Computed properties of MoPd2Ge3 (Pmc21)

The starting structure is a calculated one from the Alexandria database (agm002215500).

We optimised the atoms and lattice with plane-wave r2SCAN in our DFT code, keeping the symmetry. We then ran the hybrid HSE06 (our DFT code) on the result. For comparison we relaxed it with PBEsol (our DFT code) and the machine-learned potential PET-OMat-S.

Computing times, on virtual CPUs of a shared AMD EPYC server
Method | k-points | One run
r2SCAN (our DFT code) | 9×4×6 | 1.8 min on 2 CPUs
r2SCAN (VASP) | 9×4×6 | not given
PBEsol (our DFT code) | 9×4×6 | 1.9 min on 1 CPU
r2SCAN+SOC (our DFT code) | 9×4×6 | 2.7 min on 4 CPUs
HSE06 (our DFT code) | 9×4×6 | 1.9 min on 8 CPUs
HSE12s (our DFT code) | 9×4×6 | 2.9 min on 8 CPUs
PET-OMat-S | n/a | under 1 s on 1 CPU
One run is the wall time to compute the 12-atom cell from scratch, at fixed geometry with those k-points, plus any analysis of its bands, orbitals and charges, which differs between methods.

HSE06 tends to make a metal's bands too wide and its moments too large, so a GGA is often nearer to measurement. The density of states is a broadened average over interpolated bands, and can be 20% or more from the value at the Fermi level itself.

The crystal is orthorhombic (Pmc21). Its primitive cell in fractional coordinates:
a, b, c = 3.557, 9.415, 5.658 Å; α, β, γ = 90°, 90°, 90°
Ge 0 0.3777 0.8331
Ge 0 0.6223 0.3331
Ge 0.5 0.0597 0.6825
Ge 0.5 0.9403 0.1825
Ge 0.5 0.2787 0.1882
Ge 0.5 0.7213 0.6882
Mo 0 0.1053 0.0007
Mo 0 0.8947 0.5007
Pd 0 0.2101 0.4976
Pd 0 0.7899 0.9976
Pd 0.5 0.462 0.5125
Pd 0.5 0.538 0.0125

At 0 K, PBEsol finds no imaginary vibration at the zone centre.

Property | r2SCAN | HSE06 | PBEsol | PET-OMat-S
Formation energy (eV/atom) | −0.326 | n/a | −0.412 | −0.317
Volume per atom (Å³) | 15.79 | n/a | 15.51 | 16.17
Bulk modulus (GPa) | n/a | n/a | 170 | 143
Density of states within 0.4 eV of E_F (states/eV per atom) | 0.29 | 0.24 | 0.30 | n/a
Shear modulus (GPa) | n/a | n/a | 78 | 63
Debye temperature from elasticity (K) | n/a | n/a | 384 | 348
Highest phonon at Γ (cm⁻¹) | n/a | n/a | 283 | 261

It has no band gap in r2SCAN. It has none in HSE06 or HSE12s either.